Crystal record: MgCd5Se2Te4 (P3m1)

The starting structure is that of CdTe (P6_3mc), with 1/3 of the Te replaced by Se and 1/6 of the Cd replaced by Mg in one ordered arrangement.

How was it computed?
r2SCAN: meta-GGA DFT (our DFT code), gave the structure
HSE06: hybrid DFT (VASP), at the r2SCAN geometry

Computing times, on virtual CPUs of a shared AMD EPYC server
Method | k-points | One run
r2SCAN (our DFT code) | 7×7×1 | 71 s on 1 CPU
r2SCAN+D4 (our DFT code) | 7×7×1 | 50 s on 1 CPU
HSE06 (VASP) | 4×4×1 | not given
LC-ωPBE (our DFT code) | 4×4×1 | 3.4 min on 2 CPUs
One run is the wall time to compute the 12-atom cell from scratch, at fixed geometry with those k-points, plus any analysis of its bands, orbitals and charges, which differs between methods.

Spin-orbit coupling is left out of the properties listed below, though the crystal holds Te. For the thermal conductivity, force constants were fitted to randomly displaced supercells, with k-meshes of their own, for the phonons' Boltzmann equation with three-phonon, four-phonon and isotope scattering. The crystal is perfect, ordered and at its 0 K volume, and conduction and scattering by electrons are left out. With r2SCAN or PBEsol, half of about 90 measured crystals came within a fifth and nine in ten within a factor of 2, not counting the softest and most anharmonic, for which no value is given. A random alloy can conduct several times less than an ordered one, and tens of times less if its masses differ widely. A learned potential lacks long-range dipole forces, and is typically 10 to 25% from DFT.

Where are the atoms?
The crystal is trigonal (P3m1). Its primitive cell in extended XYZ format, in Å:
12
Lattice="4.5276 0 0 -2.2638 3.921 0 0 0 22.1792" pbc="T T T"
Mg 0 0 11.216
Se 2.264 1.307 17.718
Se 0 0 21.127
Cd 2.264 1.307 21.874
Cd 0 0 3.571
Cd 2.264 1.307 7.439
Cd 2.264 1.307 15.059
Cd 0 0 18.462
Te 2.264 1.307 2.543
Te 0 0 6.405
Te 2.264 1.307 10.275
Te 0 0 14.02

What does the calculation predict?
Method | Band gap (eV) | Formation energy (eV/atom) | Volume per atom (Å³) | Mean lattice thermal conductivity at 300 K (W/(m K))
r2SCAN | 0.91 | −0.698 | 32.81 | 3.87
HSE06 | 1.29 | n/a | n/a | n/a

In r2SCAN the gap is direct; the valence edge is mainly Te p. LC-ωPBE typically makes a semiconductor's gap 4.5 eV too wide. The hybrid LC-ωPBE in our DFT code disagrees on the band gap, giving 5.67 eV. Local-orbital PBEsol+D3 in the program GPAW disagrees on the band gap, giving 0.39 eV.

What is known of its stability?
At 0 K, r2SCAN finds no imaginary vibration at the zone centre.